Relaxed structures: Mg2Cd3Te5

In Mg2Cd3Te5, one Te atom in 15 (site 5 of 5) was replaced by Cl, Se or Sb. All runs used one cell of 30 atoms, in which the atoms and the lattice relaxed.

Mg2Cd3Te5 (P1), relaxed in PBE (VASP):
30
Lattice="0 -8.0585 0.0012 -6.9791 -4.0292 0.0007 0.0001 2.6891 -18.9483" pbc="T T T"
Te -2.326 -6.713 -17.976
Te -4.653 -2.683 -17.977
Te 0 -2.683 -17.977
Cd -6.978 -6.714 -15.115
Cd -2.325 -6.714 -15.115
Cd -4.652 -2.685 -15.115
Te -4.652 -8.057 -14.133
Te -6.978 -4.028 -14.134
Te -2.325 -4.028 -14.134
Mg -4.652 -8.058 -11.317
Mg -2.326 -4.028 -11.318
Mg 0 0.001 -11.319
Te -4.652 -5.371 -10.422
Te 0 -5.371 -10.422
Te -2.326 -1.342 -10.422
Mg -4.653 -5.371 -7.601
Mg 0 -5.371 -7.601
Mg -2.327 -1.342 -7.602
Te -2.327 -6.714 -6.714
Te -4.653 -2.685 -6.715
Te 0 -2.685 -6.715
Cd -2.327 -6.714 -3.846
Cd -4.654 -2.684 -3.847
Cd -0.001 -2.684 -3.847
Te -4.654 -8.057 -2.866
Te -2.327 -4.027 -2.866
Te -0.001 0.002 -2.867
Cd -4.653 -8.059 -0.001
Cd -2.326 -4.029 -0.002
Cd 0 0 -0.003

Cl substituting for Te (site 5 of 5) in Mg2Cd3Te5 (P1), 1 in 15, spin-polarized, relaxed in PBE (VASP):
30
Lattice="0.0008 -8.0866 0.0001 -7.0032 -4.0426 -0.0002 -0.001 2.6959 -18.8949" pbc="T T T"
Cd -7.001 -9.428 -18.881
Cd -4.685 -5.399 -18.875
Cd -2.329 -1.348 -18.879
Cl -6.995 -6.734 -17.855
Te -2.335 -6.736 -17.922
Te -4.668 -2.696 -17.922
Cd -2.336 -6.742 -15.063
Cd -4.67 -2.699 -15.063
Cd -0.001 -2.697 -14.973
Te -4.667 -8.091 -14.128
Te -2.339 -4.048 -14.128
Te -0.002 0.003 -14.127
Mg -4.676 -8.084 -11.299
Mg -2.327 -4.041 -11.299
Mg 0 -0.004 -11.298
Te -4.665 -5.388 -10.423
Te 0 -5.395 -10.41
Te -2.339 -1.345 -10.423
Mg -4.668 -5.389 -7.597
Mg 0.001 -5.391 -7.58
Mg -2.335 -1.345 -7.597
Te -2.339 -6.74 -6.712
Te -4.664 -2.696 -6.712
Te 0 -2.688 -6.715
Cd -2.359 -6.752 -3.835
Cd -7.002 -6.709 -3.839
Cd -4.642 -2.707 -3.836
Te 0 0.036 -2.851
Te -4.698 -8.102 -2.848
Te -2.303 -4.059 -2.849

Se substituting for Te (site 5 of 5) in Mg2Cd3Te5 (P1), 1 in 15, relaxed in PBE (VASP):
30
Lattice="0 -8.0232 0.0014 -6.9479 -4.0116 0.0007 0 2.6777 -18.8697" pbc="T T T"
Cd -4.73 -5.4 -18.811
Cd 0 -5.234 -18.812
Cd -2.218 -1.389 -18.812
Te -2.317 -6.682 -17.915
Te -4.632 -2.67 -17.916
Se 0 -2.671 -17.908
Cd 0 -2.672 -15.196
Cd -2.317 -6.684 -15.067
Cd -4.632 -2.672 -15.068
Te -4.655 -8.008 -14.115
Te -2.294 -3.996 -14.115
Te 0 -0.022 -14.116
Mg -4.644 -8.017 -11.3
Mg -2.304 -4.006 -11.301
Mg 0 -0.011 -11.301
Te 0 -5.357 -10.384
Te -4.624 -5.344 -10.392
Te -2.324 -1.332 -10.393
Mg 0 -5.35 -7.562
Mg -4.63 -5.347 -7.573
Mg -2.317 -1.335 -7.574
Te -2.319 -6.687 -6.667
Te -4.628 -2.675 -6.667
Te 0 -2.669 -6.674
Cd -2.321 -6.688 -3.801
Cd -4.626 -2.676 -3.801
Cd 0 -2.667 -3.807
Te -4.644 -8.028 -2.808
Te -2.303 -4.017 -2.809
Te 0 0.014 -2.81

Sb substituting for Te (site 5 of 5) in Mg2Cd3Te5 (P1), 1 in 15, spin-polarized, relaxed in PBE (VASP):
30
Lattice="0.001 -8.0337 0.0058 -6.9606 -4.016 0.0015 -0.004 2.6915 -19.0246" pbc="T T T"
Te -4.646 -2.665 -18.053
Te -2.322 -6.68 -18.049
Sb -0.004 -2.662 -18.004
Cd -6.96 -6.69 -15.216
Cd -2.321 -6.687 -15.174
Cd -4.642 -2.67 -15.177
Te -4.638 -8.027 -14.168
Te -6.962 -4.007 -14.174
Te -2.324 -4.01 -14.171
Mg -4.634 -8.032 -11.357
Mg -6.962 -4.008 -11.362
Mg -2.328 -4.015 -11.36
Te -4.646 -5.353 -10.45
Te -0.001 -5.347 -10.455
Te -2.317 -1.336 -10.452
Mg -4.643 -5.348 -7.631
Mg -0.002 -5.348 -7.637
Mg -2.322 -1.331 -7.633
Te -2.32 -6.684 -6.738
Te -4.645 -2.667 -6.742
Te -0.002 -2.671 -6.738
Cd -2.305 -6.677 -3.87
Cd -4.66 -2.66 -3.875
Cd -0.003 -2.691 -3.87
Te -4.629 -8.017 -2.875
Te -2.338 -4 -2.877
Te -0.003 -0.006 -2.879
Cd -6.958 -11.986 0.003
Cd -4.697 -8.071 0
Cd -2.26 -4.054 -0.002
